Crystal record: Nb7Mn3Si8 (Cmmm)

The starting structure is that of Ta7Fe3B8 (P6/mmm), with Fe replaced by Mn, Ta replaced by Nb, and B replaced by Si.

VASP relaxed the atoms and the lattice in PBE, with PBE PAW potentials (Si, Mn_pv, Nb_pv), a 520 eV cutoff, Gaussian smearing of 0.1 eV and 3×3×8 k-points along the computed cell's own vectors. The spins are collinear and spin–orbit coupling is left out, so no moment has an orbital part. An atom's moment is the part within a sphere round it, so the atoms' moments needn't add up to the cell's. In a test, such moments on V to Ni lay typically 0.2 to 0.4 μB from measured ordered moments. In a test, a search of spin orders like the one below ended with antiparallel spins for three in four known antiferromagnets, and with parallel ones for seven in eight ferromagnets.

Computing times, on virtual CPUs of a shared server
Method | k-points | Work | Runs | Total CPU time
PBE (VASP) | 3×3×8 | 1 cell of 18 atoms, relaxed | 6 | 96 min
A total includes any relaxation, mostly from another method's geometry, and further runs for band edges, spin states, other properties or references, whose cells and meshes can differ.

The relaxed crystal lies within 0.1 Å of the higher symmetry P6/mmm. In a test of crystals so near a higher symmetry, about one in twenty had stopped over 1 meV per atom short of its minimum. The PBE formation energy is against the pure elements, each relaxed by the same method, and has no fitted corrections. In a test on known compounds, such values lay typically 0.05 eV per atom from measured enthalpies, and over 0.18 in one case of ten. It doesn't show whether the crystal is stable against other compounds.

Property | Method and value
Net spin moment of the 18-atom cell | PBE gives 2.40 μB
Formation energy | PBE gives −0.421 eV/atom
Volume | PBE gives 15.07 Å³ per atom

In PBE the state given has antiparallel spins that don't cancel, and no gap or one of under 0.1 eV. Its spins started with sizes of 4 μB on Mn. The crystal was first relaxed from a start with parallel spins, and one other pattern of signs was then tried at that geometry. That lay 9 meV per atom of Mn below the first state, so it was relaxed in its turn and is the one given. The first had parallel spins, with a net moment of 7.79 μB for this cell. So small a difference leaves the true order open. The relaxation kept the symmetry of the atoms and their starting spins. Any distortions of under 0.02 Å were then averaged out. The crystal started in the space group P6/mmm and ended in Cmmm. That change may belong to this one state at 0 K, and need not be seen in a sample.

The crystal is orthorhombic, Cmmm (No. 65), with a = 9.347 Å, b = 16.161 Å, c = 3.592 Å. These and the sites are of the conventional cell, and the computed one has 18 atoms.

Element | Site | Position | Spin moment in PBE (μB)
Si | 4j | 0, 0.3333, 1/2 | −0.01
Si | 8q | 0.1234, 0.1237, 1/2 | −0.02
Si | 4h | 0.2473, 0, 1/2 | 0.02
Mn | 4f | 1/4, 1/4, 1/2 | 2.56
Mn | 2c | 0, 1/2, 1/2 | −2.68
Nb | 2a | 0, 0, 0 | 0.05
Nb | 8p | 0.3227, 0.1085, 0 | −0.01
Nb | 4i | 0, 0.2165, 0 | −0.03